Relaxed structures from a DFT study of interstitial Ta in MoS2 (R3m)

They can include metastable forms and reference structures, such as a clean host or a free molecule. Learned potentials proposed many of the starting structures, and made any amorphous part.

A periodic cell (Mo16S32Ta, charge +5), relaxed in DD-RSH-CAM:
49
Lattice="6.3508 -3.6667 -6.1949 0 7.3333 -6.1949 6.3508 3.6667 6.1949" pbc="T T T"
Mo 6.348 3.661 -12.279
Ta 7.941 4.582 -9.471
S 6.302 3.637 -7.81
S 6.376 -1.848 -7.636
S 1.588 6.438 -7.635
Mo 7.94 4.587 -6.294
Mo 6.363 1.809 -6.232
Mo 1.59 4.539 -6.162
Mo 4.749 4.602 -6.232
Mo 7.94 -0.916 -6.083
Mo 3.183 7.327 -6.088
S 4.754 0.96 -4.666
S 3.215 3.633 -4.665
S 6.373 3.681 -4.737
S 9.507 3.681 -4.736
S 7.94 6.397 -4.738
S 6.226 -1.763 -4.56
S 7.94 0.986 -4.641
S 1.591 6.264 -4.553
S 4.831 6.382 -4.645
S 11.05 6.383 -4.642
S 7.941 -0.855 -1.622
S 6.329 1.862 -1.558
S 9.552 1.861 -1.557
S 4.776 4.555 -1.554
S 7.94 4.587 -1.566
S 11.104 4.554 -1.554
S 3.227 7.305 -1.613
S 6.385 7.339 -1.553
S 9.494 7.339 -1.554
S 4.686 -0.875 -1.529
S 1.589 4.494 -1.522
S 3.153 1.819 -1.444
Mo 6.329 0.002 -0.044
Mo 9.552 0.002 -0.042
Mo 7.941 2.747 -0.024
Mo 4.802 2.767 0.025
Mo 11.079 2.768 0.027
Mo 3.168 5.476 -0.037
Mo 6.35 5.5 -0.019
Mo 9.531 5.5 -0.019
Mo 4.782 8.269 -0.035
S 6.4 1.817 1.524
S 9.48 1.818 1.525
S 4.776 4.626 1.528
S 7.94 4.579 1.515
S 6.317 7.299 1.531
S 3.304 1.902 1.632
S 4.843 2.792 4.668

A periodic cell (Mo16S32Ta, charge +4, net moment 1 μB), relaxed in DD-RSH-CAM:
49
Lattice="6.3508 -3.6667 -6.1949 0 7.3333 -6.1949 6.3508 3.6667 6.1949" pbc="T T T"
Ta 8.006 4.522 -9.34
S 6.304 3.626 -7.76
S 6.352 -1.855 -7.696
S 1.592 6.401 -7.673
S 4.698 6.432 -7.715
Mo 7.935 -0.917 -6.167
Mo 6.36 1.791 -6.218
Mo 4.742 4.579 -6.211
Mo 7.941 4.563 -6.244
Mo 12.683 7.306 -6.162
Mo 3.17 7.315 -6.115
S 4.76 0.917 -4.661
S 3.198 3.622 -4.653
S 6.36 3.651 -4.704
S 9.521 3.651 -4.699
S 7.941 6.389 -4.705
S 6.301 -1.82 -4.616
S 7.933 0.931 -4.649
S 1.545 6.296 -4.611
S 4.803 6.377 -4.642
S 11.078 6.386 -4.648
S 7.934 -0.885 -1.572
S 3.239 7.277 -1.554
S 3.173 1.805 -1.483
S 6.343 1.837 -1.546
S 9.541 1.837 -1.547
S 1.588 4.519 -1.546
S 4.78 4.541 -1.544
S 11.1 4.542 -1.543
S 7.943 4.564 -1.546
S 6.38 7.311 -1.543
S 9.502 7.311 -1.543
Mo 6.328 -0.012 -0.022
Mo 9.549 -0.017 -0.027
Mo 4.799 2.745 0.017
Mo 7.943 2.725 -0.006
Mo 11.091 2.74 0.015
Mo 3.169 5.45 -0.017
Mo 6.354 5.479 -0.004
Mo 9.531 5.48 -0.003
Mo 4.788 8.248 -0.014
Mo 7.941 8.189 0.024
S 6.384 1.804 1.537
S 9.506 1.803 1.533
S 4.779 4.589 1.538
S 7.943 4.558 1.533
S 6.333 7.285 1.542
S 3.235 1.902 1.577
S 4.805 2.751 4.65

A periodic cell (Mo16S32Ta, charge +1, net moment 2 μB), relaxed in DD-RSH-CAM:
49
Lattice="6.3508 -3.6667 -6.1949 0 7.3333 -6.1949 6.3508 3.6667 6.1949" pbc="T T T"
Ta 7.938 4.558 -9.158
S 6.336 -1.837 -7.709
S 4.751 0.889 -7.688
S 7.94 0.89 -7.703
S 3.162 3.636 -7.693
S 6.293 3.616 -7.683
S 4.779 6.387 -7.739
Mo 4.741 -0.927 -6.15
Mo 7.94 -0.925 -6.183
Mo 1.591 4.535 -6.152
Mo 7.946 4.55 -6.182
Mo 4.736 4.594 -6.156
Mo 11.143 4.591 -6.156
Mo 3.221 7.293 -6.221
Mo 6.303 7.316 -6.153
Mo 9.576 7.313 -6.152
Mo 3.176 1.811 -6.146
Mo 6.357 1.776 -6.149
S 6.338 -1.872 -4.655
S 1.597 6.408 -4.673
S 4.753 0.896 -4.609
S 7.942 0.883 -4.607
S 3.178 3.638 -4.61
S 6.352 3.653 -4.642
S 9.532 3.651 -4.64
S 4.745 6.401 -4.607
S 7.939 6.387 -4.646
S 11.137 6.399 -4.606
S 7.936 -0.873 -1.5
S 3.193 1.831 -1.516
S 6.35 1.821 -1.497
S 9.529 1.82 -1.496
S 4.781 4.555 -1.493
S 7.941 4.559 -1.489
S 3.239 7.277 -1.488
S 6.368 7.303 -1.498
S 7.939 10.04 -1.521
S 4.755 10.058 -1.539
Mo 4.791 2.74 0.044
Mo 7.94 2.723 0.043
Mo 3.176 5.444 0.044
Mo 6.358 5.477 0.048
Mo 6.316 10.964 -0.02
S 3.193 1.788 1.54
S 6.363 1.817 1.583
S 9.518 1.815 1.582
S 4.778 4.563 1.584
S 7.942 4.555 1.586
S 6.353 7.307 1.583

A periodic cell (Mo16S32Ta, net moment 3 μB), relaxed in DD-RSH-CAM:
49
Lattice="6.3508 -3.6667 -6.1949 0 7.3333 -6.1949 6.3508 3.6667 6.1949" pbc="T T T"
Ta 7.925 4.608 -9.126
S 6.329 -1.823 -7.716
S 4.745 0.909 -7.695
S 7.939 0.904 -7.71
S 6.3 3.622 -7.7
S 3.166 3.656 -7.69
S 4.794 6.4 -7.742
S 11.101 6.41 -7.733
Mo 4.738 -0.9 -6.151
Mo 1.586 4.561 -6.157
Mo 4.75 4.609 -6.159
Mo 7.932 4.633 -6.172
Mo 11.14 4.604 -6.163
Mo 3.22 7.303 -6.232
Mo 6.314 7.346 -6.157
Mo 9.567 7.348 -6.157
Mo 3.178 1.828 -6.147
Mo 6.352 1.762 -6.147
S 6.344 -1.857 -4.66
S 6.366 3.655 -4.65
S 9.514 3.656 -4.659
S 1.606 6.438 -4.67
S 4.748 0.91 -4.601
S 7.944 0.886 -4.615
S 3.179 3.662 -4.616
S 4.748 6.419 -4.617
S 7.942 6.438 -4.631
S 11.135 6.415 -4.618
S 7.936 -0.791 -1.555
S 3.2 1.844 -1.525
S 6.352 1.848 -1.504
S 9.527 1.849 -1.503
S 4.79 4.574 -1.504
S 7.942 4.579 -1.488
S 3.223 7.29 -1.493
S 6.365 7.32 -1.503
S 7.939 10.055 -1.534
Mo 7.941 2.744 0.043
Mo 1.589 2.751 0.001
Mo 4.792 2.767 0.041
Mo 3.186 5.425 0.044
Mo 6.357 5.497 0.047
Mo 6.325 10.979 -0.022
S 3.187 1.793 1.533
S 6.359 1.843 1.584
S 9.521 1.84 1.583
S 4.784 4.576 1.592
S 7.942 4.577 1.586
S 6.348 7.329 1.58

A periodic cell (Mo16S32Ta, charge +2, net moment 3 μB), relaxed in DD-RSH-CAM:
49
Lattice="6.3508 -3.6667 -6.1949 0 7.3333 -6.1949 6.3508 3.6667 6.1949" pbc="T T T"
Ta 7.941 4.539 -9.187
S 4.756 6.401 -7.751
S 6.277 3.603 -7.718
Mo 3.176 1.813 -6.179
Mo 6.361 1.778 -6.185
Mo 4.732 4.589 -6.19
Mo 7.941 4.559 -6.242
Mo 3.189 7.306 -6.23
Mo 6.317 7.321 -6.194
Mo 9.563 7.32 -6.193
S 6.35 -1.85 -4.684
S 6.358 3.657 -4.684
S 9.522 3.656 -4.683
S 1.591 6.389 -4.693
S 4.752 6.404 -4.654
S 7.94 6.382 -4.687
S 11.129 6.404 -4.653
S 4.756 0.898 -4.644
S 7.94 0.886 -4.644
S 3.177 3.638 -4.644
S 7.94 -0.845 -1.551
S 4.774 10.068 -1.555
S 3.192 1.827 -1.546
S 6.35 1.83 -1.532
S 9.53 1.83 -1.531
S 12.688 1.826 -1.545
S 1.589 4.559 -1.55
S 4.779 4.553 -1.524
S 7.94 4.562 -1.522
S 11.101 4.553 -1.524
S 3.252 7.269 -1.522
S 6.37 7.301 -1.532
S 9.509 7.301 -1.532
S 7.94 10.041 -1.55
Mo 1.59 2.747 -0.028
Mo 4.788 2.738 0.013
Mo 7.941 2.726 0.01
Mo 11.094 2.738 0.014
Mo 3.169 5.444 0.01
Mo 6.355 5.48 0.015
Mo 7.941 8.201 0.011
Mo 4.798 8.255 0.005
Mo 6.342 10.973 -0.034
S 3.181 1.816 1.51
S 6.362 1.812 1.546
S 9.519 1.811 1.546
S 4.774 4.565 1.55
S 7.941 4.558 1.553
S 6.353 7.305 1.551
